Relaxed structures: Pt4InP

One point defect at a time was put into Pt4InP: P vacancy; P-on-In antisite; Pt-on-In antisite. The perfect cell has 24 atoms. Its lattice was held, and the atoms relaxed.

A neutral P vacancy in Pt4InP (P4/mmm), 24-atom cell, relaxed in r2SCAN (VASP):
{"group": "I4/mmm", "cell": {"a": 7.779, "c": 13.86}, "sites": [["In", "8f", 0.25, 0.25, 0.25], ["P", "2a", 0, 0, 0], ["P", "4c", 0, 0.5, 0], ["Pt", "16n", 0, 0.2456, 0.3965], ["Pt", "16n", 0, 0.2499, 0.1042]]}

A neutral P vacancy in Pt4InP (P4/mmm), 24-atom cell, relaxed in PBEsol (VASP):
{"group": "I4/mmm", "cell": {"a": 7.736, "c": 13.791}, "sites": [["In", "8f", 0.25, 0.25, 0.25], ["P", "2a", 0, 0, 0], ["P", "4c", 0, 0.5, 0], ["Pt", "16n", 0, 0.2449, 0.3971], ["Pt", "16n", 0, 0.2501, 0.1044]]}

A neutral P-on-In antisite in Pt4InP (P4/mmm), 24-atom cell, relaxed in r2SCAN (VASP):
24
Lattice="0 7.7793 0 -7.7793 0 0 3.8896 3.8896 6.9302" pbc="T T T"
In -3.904 3.894 0.015
In -3.903 7.784 0.036
P -0.014 7.784 0.015
Pt -0.015 1.791 1.698
Pt -0.013 5.998 1.701
Pt -3.903 2.006 2.041
Pt -3.905 5.782 2.042
Pt -5.809 7.785 2.011
Pt -1.999 7.784 2.012
Pt -5.948 3.893 2.163
Pt -1.86 3.895 2.163
P -1.974 5.854 3.481
P 1.944 5.853 3.48
P -1.973 9.715 3.48
P 1.945 9.714 3.479
Pt -0.015 5.74 4.797
Pt -0.014 9.828 4.797
Pt -3.903 5.88 4.949
Pt -1.902 7.785 4.919
Pt 1.874 7.784 4.918
Pt -3.905 9.69 4.948
Pt -2.118 3.894 5.262
Pt 2.089 3.896 5.26
In 3.875 7.785 6.924

A neutral P-on-In antisite in Pt4InP (P4/mmm), 24-atom cell, relaxed in PBEsol (VASP):
24
Lattice="0 7.7358 0 -7.7358 0 0 3.8679 3.8679 6.8957" pbc="T T T"
In -3.882 3.872 0.015
In -0.014 3.873 -0.001
In -3.882 7.74 0.03
P -0.015 7.74 0.015
Pt -0.014 1.802 1.742
Pt -0.014 5.943 1.744
Pt -3.882 1.984 2.038
Pt -3.882 5.761 2.037
Pt -5.787 7.74 1.981
Pt -1.976 7.741 1.98
Pt -5.898 3.873 2.126
Pt -1.866 3.872 2.126
P -1.955 5.813 3.462
P 1.927 5.814 3.463
P -1.955 9.668 3.463
P 1.926 9.668 3.463
Pt -0.014 5.725 4.8
Pt -0.015 9.757 4.799
Pt -3.882 5.836 4.944
Pt -1.903 7.741 4.887
Pt 1.874 7.741 4.888
Pt -3.882 9.647 4.946
Pt -2.085 3.874 5.183
Pt 2.056 3.873 5.182

A neutral Pt-on-In antisite in Pt4InP (P4/mmm), 24-atom cell, relaxed in r2SCAN (VASP):
{"group": "I4/mmm", "cell": {"a": 7.779, "c": 13.86}, "sites": [["In", "2b", 0, 0, 0.5], ["In", "4c", 0, 0.5, 0], ["P", "8f", 0.25, 0.25, 0.25], ["Pt", "2a", 0, 0, 0], ["Pt", "16n", 0, 0.2453, 0.1433], ["Pt", "16n", 0, 0.2518, 0.3541]]}

A neutral Pt-on-In antisite in Pt4InP (P4/mmm), 24-atom cell, relaxed in PBEsol (VASP):
{"group": "I4/mmm", "cell": {"a": 7.736, "c": 13.791}, "sites": [["In", "2b", 0, 0, 0.5], ["In", "4c", 0, 0.5, 0], ["P", "8f", 0.25, 0.25, 0.25], ["Pt", "2a", 0, 0, 0], ["Pt", "16n", 0, 0.2452, 0.1429], ["Pt", "16n", 0, 0.2518, 0.3541]]}
